Ba3B2Hf3O12 (P-62m)

This crystal was built from Ba3B2Ti3O12 (P-62m) by replacing Ti by Hf.

r2SCAN: meta-GGA DFT (our DFT code), gave the structure
HSE06: hybrid DFT (our DFT code), at the r2SCAN geometry
PBEsol: plane-wave DFT (our DFT code), relaxed for itself

Computing times, on virtual CPUs of a shared AMD EPYC server
Method | k-points | One run
r2SCAN (our DFT code) | 3×3×5 | 69 s on 1 CPU
PBEsol (our DFT code) | 3×3×5 | 38 s on 1 CPU
r2SCAN+D3(BJ)-ATM (our DFT code) | 3×3×5 | 48 s on 2 CPUs
TASK (GPAW) | 3×3×5 | not given
HSE06 (our DFT code) | 2×2×3 | 69 s on 1 CPU
DSH (our DFT code) | 2×2×3 | 1.9 min on 1 CPU
HSE06+BSE (VASP) | 3×3×6 | not given
One run is the wall time to compute the 20-atom cell from scratch, at fixed geometry with those k-points, plus any analysis of its bands, orbitals and charges, which differs between methods. One run of DSH (our DFT code) leaves out the run for its permittivity. The time of a method with +BSE in its name includes its semilocal bands and screening, but not the run whose gap it borrows.

{"space_group": "P-62m (No. 189)", "abc_angstrom": [9.019, 9.019, 4.049], "angles": [90, 90, 120], "sites": [["B", "2d", 0.3333, 0.6667, 0.5], ["O", "3f", 0, 0.7245, 0], ["O", "3g", 0, 0.2012, 0.5], ["O", "6k", 0.1783, 0.6595, 0.5], ["Hf", "3g", 0, 0.7568, 0.5], ["Ba", "3f", 0, 0.4065, 0]]}

Property | r2SCAN | HSE06 | PBEsol
Band gap (eV) | 4.28 | 5.31 | 3.79
Formation energy (eV/atom) | −3.414 | n/a | −3.205
Volume per atom (Å³) | 14.26 | n/a | 14.07
Mean static permittivity | 19.5 | n/a | 21.4
Bulk modulus (GPa) | n/a | n/a | 140
Harmonic-mean electron mass (m_e) | 0.715 | n/a | 0.653

In r2SCAN the gap is indirect; the valence edge is mainly O p. TASK in the program GPAW disagrees on the harmonic-mean electron mass, giving 1.468 m_e. The hybrid DSH in our DFT code disagrees on the band gap, giving 6.74 eV. Excitons were added by the Bethe-Salpeter equation (HSE06+BSE, in VASP), on r2SCAN bands moved rigidly to the gap of HSE06. In tests, such excitons' binding energies lay 10 to 90% above those of published calculations. The ions are held still. In a polar crystal their screening weakens the real binding, at times severalfold if it is well under 1 eV. The equation's k-mesh and limited bands can put its refractive index 5% off, or 10% near the absorption edge. HSE06's gap is often 1 to 3 eV too narrow in a wide-gap crystal, and about 1 eV in a thin film, which puts the excitons too low by as much, and an index up to 15% too high. In HSE06+BSE, the lowest direct exciton's binding energy is 0.70 eV and the mean refractive index at 589 nm is 1.94. The binding energy counts from the smallest direct gap, and that exciton is dark or weak.

At 0 K, r2SCAN finds no imaginary vibration at the zone centre, though the machine-learned potential SevenNet-0 finds it unstable, with imaginary vibration in a supercell of 80 atoms (down to 67i cm⁻¹).